Computed properties of AgIr3Ni2 (P3m1)

This crystal was modelled from RuCo3Ni2 (P3m1; itself made from Co by substitution) by replacing Co by Ir, then replacing Ru by Ag.

PBEsol: plane-wave DFT (VASP), gave the structure
PET-OMat-S: machine-learned potential, relaxed for itself
r2SCAN: meta-GGA DFT (our DFT code), relaxed for itself
RPBE: plane-wave DFT (our DFT code), relaxed for itself

Computing times, on virtual CPUs of a shared Intel Xeon (Granite Rapids) server
Method | k-points | One run
PBEsol (VASP) | 15×15×3 | not given
RPBE (our DFT code) | 15×15×3 | 2.8 min on 1 CPU
r2SCAN (our DFT code) | 15×15×3 | 2.2 min on 4 CPUs
PET-OMat-S | n/a | under 1 s on 1 CPU
One run is the wall time to compute the 6-atom cell from scratch, at fixed geometry with those k-points, plus any analysis of its bands, orbitals and charges, which differs between methods.

The density of states is a broadened average over interpolated bands, and can be 20% or more from the value at the Fermi level itself. The spins were started parallel, and another order may lie lower.

The crystal is trigonal (P3m1). Its primitive cell in POSCAR format:
AgIr3Ni2
1.0
2.6851 0 0
-1.3426 2.3254 0
0 0 12.9548
Ir Ni Ag
3 2 1
Direct
0.6667 0.3333 0.2249
0.6667 0.3333 0.6
0.3333 0.6667 0.7681
0.3333 0.6667 0.0706
0.6667 0.3333 0.924
0.3333 0.6667 0.4124

Property | PBEsol | PET-OMat-S | r2SCAN | RPBE
Formation energy (eV/atom) | 0.193 | 0.179 | 0.182 | 0.180
Spin moment per atom (μB) | 0.25 | n/a | 0.31 | 0.31
Volume per atom (Å³) | 13.48 | 13.98 | 13.75 | 14.32
Bulk modulus (GPa) | n/a | 225 | n/a | n/a
Density of states at E_F (states/eV per atom) | 1.31 | n/a | 0.83 | 1.29

It has no band gap in PBEsol, and the states at the Fermi level are mainly Ir d and Ni d.

At 0 K, PET-OMat-S finds no imaginary vibration at the zone centre. In PBEsol it is unstable against its elements.